Crystal record: FeRhAsBi (P3m1)

FeRhAsBi was built from CoRhAsBi (P3m1; itself made from CoAs by substitution) by replacing Co by Fe.

How was it computed?
PBE: plane-wave DFT (VASP), gave the structure
PET-OMat-S: machine-learned potential, relaxed for itself
SCAN: meta-GGA DFT (VASP), at the PBE geometry

Computing times, on virtual CPUs of a shared server
Method | k-points | One run
PBE (VASP) | 12×12×7 | 2.5 min on 2 CPUs
SCAN (VASP) | 12×12×7 | 13 min on 4 CPUs
PET-OMat-S | n/a | under 1 s on 1 CPU
One run is the wall time to compute the 4-atom cell from scratch, at fixed geometry with those k-points, plus any analysis of its bands, orbitals and charges, which differs between methods.

The density of states is a broadened average over interpolated bands, and can be 20% or more from the value at the Fermi level itself. The Fermi velocity is from interpolated bands, which at times puts it 10 to 20% too low. Bulk FeRhAsBi was computed with parallel spins. At its relaxed geometry under PBE, one antiparallel start ends about 70 meV per magnetic atom lower, so the moment, gap and stability given are not the ground state's.

Where are the atoms?
Trigonal, P3m1 (No. 156), with a = 3.942 Å, c = 5.483 Å
Fe 1a (0, 0, 0.026)
As 1b (1/3, 2/3, 0.239)
Rh 1a (0, 0, 0.477)
Bi 1c (2/3, 1/3, 0.759)

What does the calculation predict?
Property | Method and value
Formation energy (eV/atom) | PBE gives 0.028, PET-OMat-S gives 0.027
Spin moment per atom (μB) | PBE gives 0.50, SCAN gives 0.72
Volume per atom (Å³) | PBE gives 18.45, PET-OMat-S gives 18.71
Bulk modulus (GPa) | PET-OMat-S gives 71
Density of states at E_F (states/eV per atom) | PBE gives 1.12, SCAN gives 0.69
Mean Fermi velocity (10⁵ m/s) | PBE gives 2.9, SCAN gives 5.1

It has no band gap in PBE, and the states at the Fermi level are mainly Fe d and Rh d. Local-orbital PBEsol in the program SIESTA has no result, as it relaxes the crystal to another structure.

What is known of its stability?
At 0 K, PET-OMat-S finds no imaginary vibration in a supercell of 32 atoms. In PBE it is unstable against its elements.